Relaxed structures: CaCN2

In CaCN2, every Ca atom was replaced by Mg or Pb. Each began in the structure of CaCN2, and the atoms and the lattice relaxed within its symmetry.

PbCN2 (R-3m), relaxed in PBEsol (VASP):
{"group": "R-3m", "cell": {"a": 3.926, "c": 15.27}, "sites": [["C", "3b", 0, 0, 0.5], ["N", "6c", 0, 0, 0.4189], ["Pb", "3a", 0, 0, 0]]}

PbCN2 (R-3m), relaxed in LDA (CP2K):
{"group": "R-3m", "cell": {"a": 3.83, "c": 15.181}, "sites": [["C", "3b", 0, 0, 0.5], ["N", "6c", 0, 0, 0.4188], ["Pb", "3a", 0, 0, 0]]}

PbCN2 (R-3m), held on the lattice of CaCN2, relaxed in PBEsol (VASP):
{"group": "R-3m", "cell": {"a": 3.663, "c": 14.781}, "sites": [["C", "3b", 0, 0, 0.5], ["N", "6c", 0, 0, 0.4172], ["Pb", "3a", 0, 0, 0]]}

PbCN2 (R-3m), held on the lattice of CaCN2, relaxed in LDA (CP2K):
{"group": "R-3m", "cell": {"a": 3.608, "c": 14.737}, "sites": [["C", "3b", 0, 0, 0.5], ["N", "6c", 0, 0, 0.4172], ["Pb", "3a", 0, 0, 0]]}
